Monoclinic Mg2Zn2HfSnO8 from first principles

Mg2Zn2HfSnO8 was built from MgZnSnO4 (Imma) by replacing 50% of the Sn by Ge in an ordered pattern, then replacing Ge by Hf.

How was it computed?
r2SCAN: meta-GGA DFT, gave the structure
HSE06: hybrid DFT, relaxed for itself
PBEsol: plane-wave DFT, relaxed for itself

Computing times, on virtual CPUs of a shared AMD EPYC server
Method | k-points | One run
r2SCAN | 7×7×7 | 2.9 min on 1 CPU
PBEsol | 7×7×7 | 2.2 min on 1 CPU
r2SCAN+rVV10 | 7×7×7 | 55 s on 2 CPUs
HSE06 | 7×7×7 | 92 s on 8 CPUs
HSE12 | 7×7×7 | 92 s on 8 CPUs
One run is the wall time to compute the 14-atom cell from scratch, at fixed geometry with those k-points, plus any analysis of its bands, orbitals and charges, which differs between methods.

What does the calculation predict?
Property | r2SCAN | HSE06 | PBEsol
Band gap (eV) | 3.23 | 4.36 | 2.51
Formation energy (eV/atom) | −2.498 | −2.355 | −2.313
Volume per atom (Å³) | 11.55 | 11.60 | 11.55
Harmonic-mean electron mass (m_e) | 0.322 | 0.325 | 0.297
Highest TO phonon at Γ (cm⁻¹) | 687 | n/a | 669

In r2SCAN the gap is direct; the valence edge is mainly O p.

What is known of its stability?
At 0 K, r2SCAN finds no imaginary vibration at the zone centre.

Where are the atoms?
data_Mg2Zn2HfSnO8
_symmetry_space_group_name_H-M 'C2/m'
_symmetry_Int_Tables_number 12
_cell_length_a 10.633
_cell_length_b 6.02
_cell_length_c 6.236
_cell_angle_alpha 90
_cell_angle_beta 125.89
_cell_angle_gamma 90
loop_
_atom_site_label
_atom_site_fract_x
_atom_site_fract_y
_atom_site_fract_z
O1 0.2377 0 0.7178
O2 0.2355 0 0.2529
O3 0.0047 0.2339 0.2547
Mg1 0.25 0.25 0.5
Zn1 0.3612 0 0.1071
Hf1 0 0 0.5
Sn1 0 0 0

Hf has 6 O at 2.05 to 2.10 Å; Mg has 6 O at 2.08 to 2.12 Å; Zn has 4 O at 1.97 to 2.02 Å.